Computed properties of TaNb5W6 (Cm)

TaNb5W6 was derived from NbW (Amm2; itself made from Nb by substitution) by replacing 16.7% of the Nb by Ta in an ordered pattern.

How was it computed?
Quantum ESPRESSO relaxed the cell in PBE, with GBRV 1.5 ultrasoft PBE pseudopotentials, cutoffs of 50 Ry for the orbitals and 400 Ry for the density, and Gaussian smearing of 0.1 eV. A copy was also relaxed with the machine-learned potential PET-OMat-S.

Computing times, on virtual CPUs of a shared server
Method | k-points | One run
PBE (Quantum ESPRESSO) | 6×6×5 | 5 min on 16 CPUs
PET-OMat-S | n/a | under 1 s on 1 CPU
One run is the wall time to compute the 12-atom cell from scratch, at fixed geometry with those k-points, plus any analysis of its bands, orbitals and charges, which differs between methods.

The density of states is a broadened average over interpolated bands, and can be 20% or more from the value at the Fermi level itself. The k-mesh alone can make changes of about 3% in the density of states, so its trend here is hardly resolved.

Where are the atoms?
The crystal is monoclinic (Cm). Its primitive cell in extended XYZ format, in Å:
12
Lattice="4.5929 3.2257 0.0013 -4.5929 3.2257 0.0013 0 -1.6102 6.8719" pbc="T T T"
Ta 0 0.002 4.585
Nb 0 3.228 4.585
Nb -2.292 1.613 0.033
Nb 2.292 1.613 0.033
Nb -2.297 1.614 4.539
Nb 2.297 1.614 4.539
W 0 -0.002 0.047
W 0 3.228 0.049
W 0 4.837 2.253
W 0 1.615 2.252
W -2.301 3.227 2.292
W 2.301 3.227 2.292

What is known of its stability?
At 0 K, PET-OMat-S finds no imaginary vibration in a supercell of 48 atoms.

What does the calculation predict?
Formation energy (eV/atom): PBE gives −0.052, PET-OMat-S gives −0.034
Volume per atom (Å³): PBE gives 16.97, PET-OMat-S gives 17.11
Bulk modulus (GPa): PET-OMat-S gives 228
Density of states within 0.4 eV of E_F (states/eV per atom): PBE gives 0.68

It has no band gap in PBE, and the states at the Fermi level are mainly Nb d and W d.